Relaxed structures: In3GaSe4

In In3GaSe4, one Se atom in 16 (site 3 of 4) was replaced by P, S or Bi. All runs used one cell of 32 atoms, in which the atoms and the lattice relaxed.

P substituting for Se (site 3 of 4) in In3GaSe4 (P3m1), 1 in 16, spin-polarized, relaxed in PBE+D3(BJ) (VASP):
{"group": "P3m1", "cell": {"a": 7.958, "c": 16.344}, "sites": [["Ga", "1a", 0, 0, 0.6632], ["Ga", "3d", 0.5003, 0.0007, 0.663], ["In", "1a", 0, 0, 0.8239], ["In", "1b", "1/3", "2/3", 0.1668], ["In", "1b", "1/3", "2/3", 0.3373], ["In", "3d", 0.3148, 0.1574, 0.3409], ["In", "3d", 0.3338, 0.1669, 0.1697], ["In", "3d", 0.5003, 0.0007, 0.824], ["P", "1a", 0, 0, 0.4176], ["Se", "1a", 0, 0, 0.0884], ["Se", "1b", "1/3", "2/3", 0.5976], ["Se", "1b", "1/3", "2/3", 0.9036], ["Se", "3d", 0.3324, 0.1662, 0.5968], ["Se", "3d", 0.3331, 0.1665, 0.9041], ["Se", "3d", 0.5007, 0.0014, 0.0876], ["Se", "3d", 0.5008, 0.0017, 0.4143]]}

S substituting for Se (site 3 of 4) in In3GaSe4 (P3m1), 1 in 16, relaxed in PBE+D3(BJ) (VASP):
{"group": "P3m1", "cell": {"a": 7.9, "c": 16.681}, "sites": [["Ga", "1a", 0, 0, 0.6663], ["Ga", "3d", 0.5002, 0.0004, 0.6664], ["In", "1a", 0, 0, 0.8236], ["In", "1b", "1/3", "2/3", 0.168], ["In", "1b", "1/3", "2/3", 0.3349], ["In", "3d", 0.3301, 0.165, 0.3361], ["In", "3d", 0.3328, 0.1664, 0.1688], ["In", "3d", 0.5001, 0.0003, 0.8238], ["S", "1a", 0, 0, 0.4059], ["Se", "1a", 0, 0, 0.0885], ["Se", "1b", "1/3", "2/3", 0.6006], ["Se", "1b", "1/3", "2/3", 0.9035], ["Se", "3d", 0.0006, 0.5003, 0.4155], ["Se", "3d", 0.333, 0.1665, 0.6], ["Se", "3d", 0.3332, 0.1666, 0.9036], ["Se", "3d", 0.5003, 0.0006, 0.0887]]}

Bi substituting for Se (site 3 of 4) in In3GaSe4 (P3m1), 1 in 16, spin-polarized, relaxed in PBE+D3(BJ) (VASP):
{"group": "P3m1", "cell": {"a": 7.91, "c": 17.0}, "sites": [["Bi", "1a", 0, 0, 0.4405], ["Ga", "1a", 0, 0, 0.6729], ["Ga", "3d", 0.0028, 0.5014, 0.6713], ["In", "1a", 0, 0, 0.8272], ["In", "1b", "1/3", "2/3", 0.1656], ["In", "1b", "1/3", "2/3", 0.3302], ["In", "3d", 0.0012, 0.5006, 0.8257], ["In", "3d", 0.3226, 0.1613, 0.3271], ["In", "3d", 0.3346, 0.1673, 0.1633], ["Se", "1a", 0, 0, 0.0852], ["Se", "1b", "1/3", "2/3", 0.604], ["Se", "1b", "1/3", "2/3", 0.9044], ["Se", "3d", 0.0021, 0.5011, 0.0852], ["Se", "3d", 0.3339, 0.167, 0.607], ["Se", "3d", 0.3346, 0.1673, 0.9038], ["Se", "3d", 0.5016, 0.0032, 0.4065]]}
